Crystal record: YScFe2O6 (P-3m1)

YScFe2O6 was modelled from YScMn2O6 (P-3m1; itself made from YMnO3 by substitution) by replacing Mn by Fe.

Method
The geometry is from PBE (VASP, 520 eV cutoff) under symmetry constraints. Values from the machine-learned potential MACE-MPA-0 follow a separate relaxation.

Computing times, on virtual CPUs of a shared server
Method | k-points | One run
PBE (VASP) | 11×11×3 | 3.6 min on 4 CPUs
MACE-MPA-0 | n/a | under 1 s on 1 CPU
One run is the wall time to compute the 10-atom cell from scratch, at fixed geometry with those k-points, plus any analysis of its bands, orbitals and charges, which differs between methods.

A machine-learned potential finds that this structure, once disturbed, distorts and gains at least 16 meV per atom. The density of states is a broadened average over interpolated bands, and can be 20% or more from the value at the Fermi level itself. PBE often misses the gap of magnetic compounds like this one. The spins were started parallel, and another order may lie lower.

Structure
The crystal is trigonal (P-3m1). Its primitive cell in extended XYZ format, in Å:
10
Lattice="3.4866 0 0 -1.7433 3.0195 0 0 0 11.4336" pbc="T T T"
O 0 2.013 4.685
O 1.743 1.006 10.565
O 1.743 1.006 6.748
O 0 2.013 0.868
O 0 0 2.73
O 0 0 8.704
Sc 0 0 0
Fe 1.743 1.006 8.669
Fe 0 2.013 2.765
Y 0 0 5.717

Properties
Property | PBE | MACE-MPA-0
Formation energy (eV/atom) | −2.333 | n/a
Spin moment per atom (μB) | 0.85 | n/a
Volume per atom (Å³) | 12.04 | 12.47
Bulk modulus (GPa) | n/a | 147
Density of states at E_F (states/eV per atom) | 0.58 | n/a

It has no band gap in PBE, and the states at the Fermi level are mainly Fe d and O p. In Quantum ESPRESSO, PBE gives a density of states at E_F of 0.51 states/eV per atom.

Stability
At 0 K, MACE-MPA-0 finds it unstable, with imaginary vibration in a supercell of 40 atoms (down to 97i cm⁻¹).